Relaxed structures: MgO

One point defect at a time was put into MgO: O vacancy; Mg vacancy; O interstitial. The perfect cell has 36 atoms. Its lattice was held, and the atoms relaxed.

A neutral O vacancy in MgO (P63mc), 36-atom cell, relaxed in PBE (VASP):
{"group": "R3m", "cell": {"a": 9.935, "c": 15.339}, "sites": [["Mg", "3a", 0, 0, 0.2759], ["Mg", "3a", 0, 0, 0.6096], ["Mg", "3a", 0, 0, 0.9399], ["Mg", "9b", 0.1102, 0.5551, 0.4419], ["Mg", "9b", 0.1108, 0.2217, 0.1092], ["Mg", "9b", 0.1109, 0.2217, 0.4429], ["Mg", "18c", 0.0003, 0.3336, 0.6093], ["O", "3a", 0, 0, 0.4066], ["O", "3a", 0, 0, 0.7404], ["O", "9b", 0.1108, 0.5554, 0.9066], ["O", "9b", 0.1109, 0.5555, 0.5727], ["O", "9b", 0.111, 0.2221, 0.5736], ["O", "18c", 0.0007, 0.3339, 0.0733]]}

A neutral Mg vacancy in MgO (P63mc), 36-atom cell, spin-polarized, relaxed in PBE (VASP):
{"group": "R3m", "cell": {"a": 9.935, "c": 15.339}, "sites": [["Mg", "3a", 0, 0, 0.2707], ["Mg", "3a", 0, 0, 0.6086], ["Mg", "9b", 0.1067, 0.5534, 0.7745], ["Mg", "9b", 0.1097, 0.2195, 0.7771], ["Mg", "9b", 0.1105, 0.221, 0.441], ["Mg", "18c", 0.0004, 0.3289, 0.6103], ["O", "3a", 0, 0, 0.0938], ["O", "3a", 0, 0, 0.403], ["O", "3a", 0, 0, 0.7384], ["O", "9b", 0.0849, 0.5425, 0.5712], ["O", "9b", 0.1076, 0.5538, 0.9063], ["O", "9b", 0.1099, 0.2199, 0.5715], ["O", "18c", 0.0022, 0.3348, 0.4064]]}

A neutral O interstitial in MgO (P63mc), 36-atom cell, relaxed in PBE (VASP):
37
Lattice="0 5.7361 5.1129 -4.9677 2.8681 -5.1129 -4.9677 -2.8681 5.1129" pbc="T T T"
O -6.574 1.914 -3.217
O -5 4.787 -3.068
O -3.309 1.797 -3.025
O -8.276 1.555 -1.002
O -4.994 0.947 -0.566
O -1.624 0.947 -0.566
O -3.309 3.786 -0.587
O -4.966 6.623 -0.585
O -6.601 3.822 -0.545
Mg -3.309 1.877 -0.033
Mg -4.959 4.726 -0.022
Mg -6.586 1.929 0.053
O -8.276 0.644 0.205
O -5.011 -0.955 1.896
O -6.586 1.919 2.045
O -3.309 1.879 1.996
O -8.276 4.763 1.969
O -4.96 4.756 2.004
O -1.658 4.756 2.004
Mg -8.276 0.917 2.468
Mg -6.626 3.811 2.54
Mg -4.964 0.92 2.562
Mg -1.654 0.92 2.562
Mg -3.309 3.791 2.556
Mg -5 6.663 2.565
O -6.619 3.755 4.528
O -4.985 0.954 4.568
O -3.309 3.81 4.59
Mg -5.009 4.772 5.039
Mg -1.609 4.772 5.039
Mg -6.627 1.858 5.09
Mg -3.309 1.864 5.069
Mg -4.999 -0.939 5.166
Mg -8.276 4.468 5.222
Mg -3.309 3.839 7.328
Mg -4.959 0.942 7.653
Mg -6.585 3.795 7.678
